Relaxed structures from a DFT study of interstitial Ta in HfO2 (Pca21)

They can include metastable forms and reference structures, such as a clean host or a free molecule. Learned potentials proposed many of the starting structures, and made any amorphous part.

A periodic cell (Hf32O64Ta, charge +3), relaxed in DD-RSH-CAM:
97
Lattice="10.4923 0 0 5.2462 -10.0601 0 5.2462 0 -10.1175" pbc="T T T"
Hf 16.192 -8.929 -10.078
Hf 18.534 -6.181 -10.112
Hf 10.649 -3.822 -10.103
Hf 13.361 -1.213 -10.097
Hf 10.62 -8.839 -10.044
Ta 13.502 -8.809 -10.027
Hf 7.953 -1.525 -9.791
O 9.544 -0.097 -9.023
O 12.265 -9.974 -8.782
O 19.947 -9.968 -8.814
O 11.901 -5.2 -8.838
O 17.117 -5.18 -8.823
O 14.529 -4.929 -8.836
O 9.268 -4.849 -8.844
O 12.129 -0.138 -8.807
O 13.766 -7.469 -8.525
O 6.194 -2.609 -8.536
O 8.581 -7.229 -8.361
O 16.487 -7.884 -8.304
O 11.277 -2.838 -8.348
O 13.934 -2.287 -8.333
O 11.203 -7.836 -8.243
O 8.701 -2.332 -8.142
Hf 10.283 -6.201 -7.569
Hf 15.574 -6.242 -7.588
Hf 18.249 -8.849 -7.495
Hf 7.688 -3.948 -7.516
Hf 12.936 -3.877 -7.547
Hf 5.061 -1.236 -7.487
Hf 10.393 -1.243 -7.533
Hf 12.887 -8.706 -7.117
O 14.27 -9.988 -6.355
O 9.021 -9.959 -6.291
O 6.391 -5.264 -6.309
O 11.676 -5.246 -6.298
O 9.04 -4.881 -6.286
O 14.321 -4.909 -6.307
O 11.67 -0.188 -6.303
O 6.38 -0.122 -6.275
O 14.726 -7.416 -6.034
O 9.656 -7.291 -5.857
O 17.537 -7.884 -5.767
O 7.073 -2.867 -5.816
O 12.354 -2.897 -5.807
O 4.475 -2.255 -5.809
O 9.764 -2.206 -5.714
O 12.223 -7.818 -5.515
Hf 15.814 -8.932 -5.106
Hf 8.007 -6.227 -5.025
Hf 13.259 -6.146 -4.969
Hf 5.382 -3.889 -5.007
Hf 10.619 -3.885 -5.006
Hf 13.23 -1.26 -5.048
Hf 8 -1.239 -5.02
Hf 10.52 -8.897 -4.947
O 9.169 -9.957 -3.808
O 14.468 -9.893 -3.812
O 6.639 -5.216 -3.777
O 11.864 -5.246 -3.752
O 9.252 -4.893 -3.77
O 14.517 -4.89 -3.777
O 11.798 -0.256 -3.813
O 6.59 -0.217 -3.783
O 5.91 -7.882 -3.386
O 8.612 -7.276 -3.345
O 13.845 -7.23 -3.266
O 11.197 -2.873 -3.251
O 5.955 -2.843 -3.256
O 3.343 -2.241 -3.292
O 11.143 -7.953 -3.15
O 8.594 -2.172 -3.241
Hf 7.606 -8.917 -2.757
Hf 12.948 -8.926 -2.55
Hf 10.306 -6.253 -2.493
Hf 5.076 -6.238 -2.484
Hf 12.931 -3.879 -2.526
Hf 7.672 -3.83 -2.534
Hf 5.041 -1.192 -2.492
Hf 10.308 -1.189 -2.516
O 9.148 -9.681 -1.411
O 14.386 -9.869 -1.255
O 6.436 -5.134 -1.27
O 3.824 -4.858 -1.267
O 9.103 -4.798 -1.278
O 6.539 -0.273 -1.251
O 11.665 -5.275 -1.23
O 1.38 -0.04 -1.145
O 7.077 -7.631 -1.005
O 12.48 -7.861 -0.786
O 12.374 -2.949 -0.793
O 9.829 -2.174 -0.753
O 4.548 -7.174 -0.694
O 7.174 -2.865 -0.709
O 4.447 -2.175 -0.721
O 9.672 -7.27 -0.64
Hf 7.995 -5.983 -0.06
Hf 10.669 -3.872 -0.013
